Relaxed structures: Si

In pure Si, one Si atom in 72 was replaced by Mn, Cu or Te. All runs used one cell of 72 atoms, in which the atoms and the lattice relaxed.

Si (P63/mmc), relaxed in r2SCAN+rVV10:
{"group": "P6_3/mmc", "cell": {"a": 3.828, "c": 6.328}, "sites": [["Si", "4f", "1/3", "2/3", 0.063]]}

Mn substituting for Si in Si (P63/mmc), 1 in 72, spin-polarized, relaxed in r2SCAN:
{"group": "P3m1", "cell": {"a": 11.512, "c": 12.685}, "sites": [["Mn", "1a", 0, 0, 0.0307], ["Si", "1a", 0, 0, 0.2217], ["Si", "1a", 0, 0, 0.5319], ["Si", "1a", 0, 0, 0.7192], ["Si", "1b", "1/3", "2/3", 0.0316], ["Si", "1b", "1/3", "2/3", 0.2186], ["Si", "1b", "1/3", "2/3", 0.5316], ["Si", "1b", "1/3", "2/3", 0.7186], ["Si", "1c", "2/3", "1/3", 0.0311], ["Si", "1c", "2/3", "1/3", 0.2184], ["Si", "1c", "2/3", "1/3", 0.5313], ["Si", "1c", "2/3", "1/3", 0.7184], ["Si", "3d", 0.1111, 0.5555, 0.9686], ["Si", "3d", 0.1111, 0.5555, 0.2815], ["Si", "3d", 0.1112, 0.5556, 0.7818], ["Si", "3d", 0.1112, 0.5556, 0.4685], ["Si", "3d", 0.1113, 0.2226, 0.2819], ["Si", "3d", 0.1113, 0.2226, 0.4691], ["Si", "3d", 0.1117, 0.2234, 0.7811], ["Si", "3d", 0.114, 0.2279, 0.9669], ["Si", "3d", 0.4443, 0.2221, 0.9685], ["Si", "3d", 0.4444, 0.2222, 0.2812], ["Si", "3d", 0.4445, 0.2222, 0.7814], ["Si", "3d", 0.4446, 0.2223, 0.4683], ["Si", "6e", 0.0001, 0.3333, 0.2186], ["Si", "6e", 0.3336, 0.0002, 0.0318], ["Si", "6e", 0.3337, 0.0002, 0.5313], ["Si", "6e", 0.3338, 0.0002, 0.7183]]}

Mn substituting for Si in Si (P63/mmc), 1 in 72, spin-polarized, relaxed in PBEsol:
{"group": "P3m1", "cell": {"a": 11.485, "c": 12.636}, "sites": [["Mn", "1a", 0, 0, 0.0296], ["Si", "1a", 0, 0, 0.2163], ["Si", "1a", 0, 0, 0.5317], ["Si", "1a", 0, 0, 0.7191], ["Si", "1b", "1/3", "2/3", 0.0316], ["Si", "1b", "1/3", "2/3", 0.2188], ["Si", "1b", "1/3", "2/3", 0.5315], ["Si", "1b", "1/3", "2/3", 0.7186], ["Si", "1c", "2/3", "1/3", 0.0312], ["Si", "1c", "2/3", "1/3", 0.2187], ["Si", "1c", "2/3", "1/3", 0.5313], ["Si", "1c", "2/3", "1/3", 0.7185], ["Si", "3d", 0.1109, 0.2218, 0.2809], ["Si", "3d", 0.1111, 0.5555, 0.2815], ["Si", "3d", 0.1111, 0.2222, 0.4684], ["Si", "3d", 0.1111, 0.5556, 0.4687], ["Si", "3d", 0.1112, 0.5556, 0.9686], ["Si", "3d", 0.1113, 0.5556, 0.7816], ["Si", "3d", 0.1114, 0.2228, 0.7819], ["Si", "3d", 0.1118, 0.2237, 0.9686], ["Si", "3d", 0.4443, 0.2222, 0.9686], ["Si", "3d", 0.4444, 0.2222, 0.2813], ["Si", "3d", 0.4445, 0.2223, 0.4686], ["Si", "3d", 0.4445, 0.2223, 0.7814], ["Si", "6e", 0, 0.3333, 0.2187], ["Si", "6e", 0.3333, 0.0001, 0.5313], ["Si", "6e", 0.3334, 0.0004, 0.0318], ["Si", "6e", 0.3334, 0.0001, 0.7187]]}

Mn substituting for Si in Si (P63/mmc), 1 in 72, spin-polarized, relaxed in r2SCAN+rVV10:
{"group": "P3m1", "cell": {"a": 11.491, "c": 12.669}, "sites": [["Mn", "1a", 0, 0, 0.031], ["Si", "1a", 0, 0, 0.2216], ["Si", "1a", 0, 0, 0.5319], ["Si", "1a", 0, 0, 0.719], ["Si", "1b", "1/3", "2/3", 0.0317], ["Si", "1b", "1/3", "2/3", 0.2186], ["Si", "1b", "1/3", "2/3", 0.5317], ["Si", "1b", "1/3", "2/3", 0.7186], ["Si", "1c", "2/3", "1/3", 0.0312], ["Si", "1c", "2/3", "1/3", 0.2183], ["Si", "1c", "2/3", "1/3", 0.5314], ["Si", "1c", "2/3", "1/3", 0.7184], ["Si", "3d", 0.1111, 0.5555, 0.9686], ["Si", "3d", 0.1111, 0.5555, 0.2815], ["Si", "3d", 0.1112, 0.5556, 0.7818], ["Si", "3d", 0.1112, 0.5556, 0.4684], ["Si", "3d", 0.1113, 0.2225, 0.282], ["Si", "3d", 0.1113, 0.2226, 0.4691], ["Si", "3d", 0.1117, 0.2234, 0.781], ["Si", "3d", 0.1137, 0.2274, 0.9668], ["Si", "3d", 0.4443, 0.2221, 0.9685], ["Si", "3d", 0.4444, 0.2222, 0.2812], ["Si", "3d", 0.4445, 0.2222, 0.7815], ["Si", "3d", 0.4446, 0.2223, 0.4683], ["Si", "6e", 0.0001, 0.3333, 0.2186], ["Si", "6e", 0.3335, 0.0002, 0.0319], ["Si", "6e", 0.3337, 0.0002, 0.5314], ["Si", "6e", 0.3338, 0.0002, 0.7183]]}

Cu substituting for Si in Si (P63/mmc), 1 in 72, relaxed in r2SCAN:
{"group": "P3m1", "cell": {"a": 11.472, "c": 12.703}, "sites": [["Cu", "1a", 0, 0, 0.0369], ["Si", "1a", 0, 0, 0.2157], ["Si", "1a", 0, 0, 0.5316], ["Si", "1a", 0, 0, 0.7177], ["Si", "1b", "1/3", "2/3", 0.0319], ["Si", "1b", "1/3", "2/3", 0.2186], ["Si", "1b", "1/3", "2/3", 0.5312], ["Si", "1b", "1/3", "2/3", 0.7181], ["Si", "1c", "2/3", "1/3", 0.032], ["Si", "1c", "2/3", "1/3", 0.2186], ["Si", "1c", "2/3", "1/3", 0.5313], ["Si", "1c", "2/3", "1/3", 0.7182], ["Si", "3d", 0.1071, 0.2143, 0.9667], ["Si", "3d", 0.1099, 0.2198, 0.2829], ["Si", "3d", 0.1106, 0.5553, 0.281], ["Si", "3d", 0.111, 0.5555, 0.4679], ["Si", "3d", 0.1112, 0.5556, 0.9684], ["Si", "3d", 0.1114, 0.5557, 0.7819], ["Si", "3d", 0.1115, 0.223, 0.469], ["Si", "3d", 0.1115, 0.2231, 0.7818], ["Si", "3d", 0.4441, 0.222, 0.2811], ["Si", "3d", 0.4442, 0.2221, 0.9688], ["Si", "3d", 0.4444, 0.2222, 0.4679], ["Si", "3d", 0.4446, 0.2223, 0.782], ["Si", "6e", 0.0003, 0.3303, 0.0317], ["Si", "6e", 0.0004, 0.3323, 0.2183], ["Si", "6e", 0.3336, 0.0003, 0.7184], ["Si", "6e", 0.3337, 0.0002, 0.5317]]}

Cu substituting for Si in Si (P63/mmc), 1 in 72, relaxed in PBEsol:
{"group": "P3m1", "cell": {"a": 11.442, "c": 12.675}, "sites": [["Cu", "1a", 0, 0, 0.038], ["Si", "1a", 0, 0, 0.2151], ["Si", "1a", 0, 0, 0.5316], ["Si", "1a", 0, 0, 0.7175], ["Si", "1b", "1/3", "2/3", 0.0318], ["Si", "1b", "1/3", "2/3", 0.2185], ["Si", "1b", "1/3", "2/3", 0.5312], ["Si", "1b", "1/3", "2/3", 0.718], ["Si", "1c", "2/3", "1/3", 0.0321], ["Si", "1c", "2/3", "1/3", 0.2185], ["Si", "1c", "2/3", "1/3", 0.5313], ["Si", "1c", "2/3", "1/3", 0.7182], ["Si", "3d", 0.1058, 0.2116, 0.9664], ["Si", "3d", 0.1097, 0.2193, 0.2836], ["Si", "3d", 0.1104, 0.5552, 0.2807], ["Si", "3d", 0.111, 0.5555, 0.4676], ["Si", "3d", 0.111, 0.5555, 0.9687], ["Si", "3d", 0.1115, 0.5557, 0.7823], ["Si", "3d", 0.1117, 0.2233, 0.7817], ["Si", "3d", 0.1117, 0.2233, 0.4693], ["Si", "3d", 0.4439, 0.2219, 0.2808], ["Si", "3d", 0.444, 0.222, 0.9691], ["Si", "3d", 0.4444, 0.2222, 0.4675], ["Si", "3d", 0.4447, 0.2224, 0.7824], ["Si", "6e", 0.0006, 0.332, 0.218], ["Si", "6e", 0.0008, 0.3298, 0.0314], ["Si", "6e", 0.3339, 0.0004, 0.7184], ["Si", "6e", 0.334, 0.0004, 0.532]]}

Cu substituting for Si in Si (P63/mmc), 1 in 72, relaxed in r2SCAN+rVV10:
{"group": "P3m1", "cell": {"a": 11.449, "c": 12.689}, "sites": [["Cu", "1a", 0, 0, 0.0375], ["Si", "1a", 0, 0, 0.2156], ["Si", "1a", 0, 0, 0.5316], ["Si", "1a", 0, 0, 0.7175], ["Si", "1b", "1/3", "2/3", 0.0319], ["Si", "1b", "1/3", "2/3", 0.2185], ["Si", "1b", "1/3", "2/3", 0.5313], ["Si", "1b", "1/3", "2/3", 0.718], ["Si", "1c", "2/3", "1/3", 0.032], ["Si", "1c", "2/3", "1/3", 0.2185], ["Si", "1c", "2/3", "1/3", 0.5313], ["Si", "1c", "2/3", "1/3", 0.7181], ["Si", "3d", 0.1067, 0.2134, 0.9665], ["Si", "3d", 0.1098, 0.2197, 0.2831], ["Si", "3d", 0.1106, 0.5553, 0.2809], ["Si", "3d", 0.111, 0.5555, 0.4678], ["Si", "3d", 0.1112, 0.5556, 0.9684], ["Si", "3d", 0.1114, 0.5557, 0.7821], ["Si", "3d", 0.1116, 0.2231, 0.469], ["Si", "3d", 0.1116, 0.2231, 0.7818], ["Si", "3d", 0.444, 0.222, 0.281], ["Si", "3d", 0.4441, 0.2221, 0.9689], ["Si", "3d", 0.4444, 0.2222, 0.4678], ["Si", "3d", 0.4447, 0.2223, 0.7821], ["Si", "6e", 0.0004, 0.3301, 0.0316], ["Si", "6e", 0.0005, 0.3322, 0.2181], ["Si", "6e", 0.3337, 0.0003, 0.7183], ["Si", "6e", 0.3337, 0.0003, 0.5318]]}

Te substituting for Si in Si (P63/mmc), 1 in 72, relaxed in r2SCAN:
{"group": "P3m1", "cell": {"a": 11.564, "c": 12.641}, "sites": [["Si", "1a", 0, 0, 0.2346], ["Si", "1a", 0, 0, 0.5338], ["Si", "1a", 0, 0, 0.7236], ["Si", "1b", "1/3", "2/3", 0.031], ["Si", "1b", "1/3", "2/3", 0.2184], ["Si", "1b", "1/3", "2/3", 0.5318], ["Si", "1b", "1/3", "2/3", 0.7195], ["Si", "1c", "2/3", "1/3", 0.03], ["Si", "1c", "2/3", "1/3", 0.2176], ["Si", "1c", "2/3", "1/3", 0.5313], ["Si", "1c", "2/3", "1/3", 0.7191], ["Si", "3d", 0.111, 0.5555, 0.7813], ["Si", "3d", 0.1112, 0.2224, 0.4705], ["Si", "3d", 0.1114, 0.5557, 0.9685], ["Si", "3d", 0.1116, 0.5558, 0.4688], ["Si", "3d", 0.1119, 0.5559, 0.2814], ["Si", "3d", 0.1129, 0.2259, 0.7788], ["Si", "3d", 0.113, 0.226, 0.2823], ["Si", "3d", 0.1259, 0.2519, 0.9634], ["Si", "3d", 0.4444, 0.2222, 0.7807], ["Si", "3d", 0.4447, 0.2223, 0.9679], ["Si", "3d", 0.4448, 0.2224, 0.4684], ["Si", "3d", 0.4451, 0.2225, 0.2808], ["Si", "6e", 0.3341, 0.0004, 0.5308], ["Si", "6e", 0.3343, 0.0002, 0.2193], ["Si", "6e", 0.3347, 0.0005, 0.7182], ["Si", "6e", 0.3383, 0.0019, 0.0324], ["Te", "1a", 0, 0, 0.0269]]}

Te substituting for Si in Si (P63/mmc), 1 in 72, relaxed in PBEsol:
{"group": "P3m1", "cell": {"a": 11.544, "c": 12.595}, "sites": [["Si", "1a", 0, 0, 0.2345], ["Si", "1a", 0, 0, 0.5339], ["Si", "1a", 0, 0, 0.7239], ["Si", "1b", "1/3", "2/3", 0.031], ["Si", "1b", "1/3", "2/3", 0.2185], ["Si", "1b", "1/3", "2/3", 0.5319], ["Si", "1b", "1/3", "2/3", 0.7197], ["Si", "1c", "2/3", "1/3", 0.0299], ["Si", "1c", "2/3", "1/3", 0.2176], ["Si", "1c", "2/3", "1/3", 0.5314], ["Si", "1c", "2/3", "1/3", 0.7193], ["Si", "3d", 0.1111, 0.5555, 0.7812], ["Si", "3d", 0.1111, 0.2222, 0.4705], ["Si", "3d", 0.1116, 0.5558, 0.4689], ["Si", "3d", 0.1116, 0.5558, 0.9686], ["Si", "3d", 0.112, 0.556, 0.2813], ["Si", "3d", 0.1129, 0.2257, 0.7785], ["Si", "3d", 0.1131, 0.2261, 0.2819], ["Si", "3d", 0.126, 0.252, 0.9635], ["Si", "3d", 0.4443, 0.2222, 0.7804], ["Si", "3d", 0.4448, 0.2224, 0.9679], ["Si", "3d", 0.4449, 0.2225, 0.4685], ["Si", "3d", 0.4452, 0.2226, 0.2808], ["Si", "6e", 0.3341, 0.0004, 0.5306], ["Si", "6e", 0.3345, 0.0004, 0.2196], ["Si", "6e", 0.3348, 0.0005, 0.7182], ["Si", "6e", 0.3387, 0.0024, 0.0326], ["Te", "1a", 0, 0, 0.026]]}

Te substituting for Si in Si (P63/mmc), 1 in 72, relaxed in r2SCAN+rVV10:
{"group": "P3m1", "cell": {"a": 11.544, "c": 12.622}, "sites": [["Si", "1a", 0, 0, 0.2344], ["Si", "1a", 0, 0, 0.5339], ["Si", "1a", 0, 0, 0.7237], ["Si", "1b", "1/3", "2/3", 0.0311], ["Si", "1b", "1/3", "2/3", 0.2184], ["Si", "1b", "1/3", "2/3", 0.5319], ["Si", "1b", "1/3", "2/3", 0.7195], ["Si", "1c", "2/3", "1/3", 0.03], ["Si", "1c", "2/3", "1/3", 0.2175], ["Si", "1c", "2/3", "1/3", 0.5314], ["Si", "1c", "2/3", "1/3", 0.7191], ["Si", "3d", 0.111, 0.5555, 0.7813], ["Si", "3d", 0.1112, 0.2223, 0.4705], ["Si", "3d", 0.1115, 0.5557, 0.9685], ["Si", "3d", 0.1116, 0.5558, 0.4688], ["Si", "3d", 0.1119, 0.5559, 0.2814], ["Si", "3d", 0.1129, 0.2258, 0.7788], ["Si", "3d", 0.113, 0.226, 0.2822], ["Si", "3d", 0.1259, 0.2517, 0.9634], ["Si", "3d", 0.4444, 0.2222, 0.7807], ["Si", "3d", 0.4447, 0.2223, 0.9679], ["Si", "3d", 0.4448, 0.2224, 0.4684], ["Si", "3d", 0.4451, 0.2225, 0.2808], ["Si", "6e", 0.3341, 0.0004, 0.5308], ["Si", "6e", 0.3344, 0.0003, 0.2193], ["Si", "6e", 0.3347, 0.0005, 0.7182], ["Si", "6e", 0.3383, 0.002, 0.0325], ["Te", "1a", 0, 0, 0.0268]]}
